Pb5S2SeTe2 (R3m)

This crystal was derived from Cd5S2SeTe2 (R3m; itself made from CdS by substitution) by replacing Cd by Pb.

PBEsol: plane-wave DFT (VASP), gave the structure
MACE-MPA-0: machine-learned potential, relaxed for itself
rSCAN: meta-GGA DFT (VASP), at the PBEsol geometry

Computing times, on virtual CPUs of a shared server
Method | k-points | One run
PBEsol (VASP) | 6×6×6 | 3.5 min on 2 CPUs
rSCAN (VASP) | 6×6×6 | 11 min on 1 CPU
MACE-MPA-0 | n/a | under 1 s on 1 CPU
One run is the wall time to compute the 10-atom cell from scratch, at fixed geometry with those k-points, plus any analysis of its bands, orbitals and charges, which differs between methods.

The cell's proportions changed by 61% as it relaxed. A machine-learned potential finds that this structure, once disturbed, distorts and gains at least 131 meV per atom. Spin-orbit coupling is left out of the properties listed below, though the crystal holds Pb and Te. The formation energy's elemental references include the S8 molecule. In PBEsol, the conduction edge lies off the points of symmetry and was only roughly located, which at times puts the electron mass 10% or more off.

The crystal is trigonal (R3m). Its primitive cell in POSCAR format:
Pb5S2SeTe2
1.0
2.6164 -4.5318 0
-5.2328 0 0
2.6164 -1.5106 -13.2604
S Se Pb Te
2 1 5 2
Direct
0.0618 0.9382 0.8146
0.4561 0.5439 0.6316
0.6646 0.3354 0.0062
0.9944 0.0056 0.0169
0.3895 0.6105 0.8315
0.7834 0.2166 0.6498
0.1853 0.8147 0.444
0.5931 0.4069 0.2208
0.8593 0.1407 0.4221
0.2625 0.7375 0.2126

At 0 K, MACE-MPA-0 finds it unstable against strain.

Property | Method and value
Band gap (eV) | PBEsol gives 0.67, rSCAN gives 0.88
Formation energy (eV/atom) | PBEsol gives −0.297, MACE-MPA-0 gives −0.348
Volume per atom (Å³) | PBEsol gives 31.45, MACE-MPA-0 gives 33.53
Harmonic-mean electron mass (m_e) | PBEsol gives 0.664, rSCAN gives 0.661

In PBEsol the gap is indirect; the valence edge is mainly Te p; the conduction edge is mainly Pb p. Local-orbital LDA in the program SIESTA disagrees on the band gap, giving 0.22 eV.